Relaxed structures: Ca2N

The outermost plane of Ca on both faces of a (11-20) film of Ca2N was replaced by Mg, Sr or Ba. The film has 15 atoms in its cell. They relaxed, at the in-plane lattice that an earlier step gave it.

A (11-20) film of Ca2N, about 9 Å thick, relaxed in PBEsol (GPAW):
15
Lattice="6.673 0 0 -1.8961 5.8619 0 0 0 20.1141" pbc="T T F"
Ca 0.747 1.568 6.524
Ca 4.03 4.294 6.524
N -0.948 2.931 6.763
N 0 0 8.172
Ca 4.814 1.538 8.285
Ca -0.037 4.324 8.285
Ca 0.838 1.395 10.057
N -0.948 2.931 10.057
Ca 3.939 4.467 10.057
Ca 4.814 1.538 11.829
Ca -0.037 4.324 11.829
N 0 0 11.942
N -0.948 2.931 13.351
Ca 0.747 1.568 13.59
Ca 4.03 4.294 13.59

A (11-20) film of Ca2N, about 9 Å thick, with Mg for the outermost Ca, relaxed in PBEsol (GPAW):
15
Lattice="6.673 0 0 -1.8961 5.8619 0 0 0 20.0456" pbc="T T F"
Mg 0.512 1.566 6.794
N -0.948 2.931 6.806
Mg 4.264 4.296 6.794
N 0 0 8.123
Ca 4.725 1.53 8.242
Ca 0.052 4.332 8.242
Ca 0.819 1.401 10.023
N -0.948 2.931 10.023
Ca 3.958 4.461 10.023
Ca 4.725 1.53 11.804
Ca 0.052 4.332 11.804
N 0 0 11.922
N -0.948 2.931 13.24
Mg 0.512 1.566 13.252
Mg 4.264 4.296 13.252

A (11-20) film of Ca2N, about 9 Å thick, with Sr for the outermost Ca, relaxed in PBEsol (GPAW):
15
Lattice="6.673 0 0 -1.8961 5.8619 0 0 0 20.0456" pbc="T T F"
Sr 0.854 1.533 6.304
Sr 3.923 4.329 6.304
N -0.948 2.931 6.689
N 0 0 8.169
Ca 4.85 1.55 8.248
Ca -0.073 4.312 8.248
Ca 0.842 1.386 10.023
N -0.948 2.931 10.023
Ca 3.935 4.476 10.023
Ca 4.85 1.55 11.798
Ca -0.073 4.312 11.798
N 0 0 11.877
N -0.948 2.931 13.357
Sr 0.854 1.533 13.742
Sr 3.923 4.329 13.742
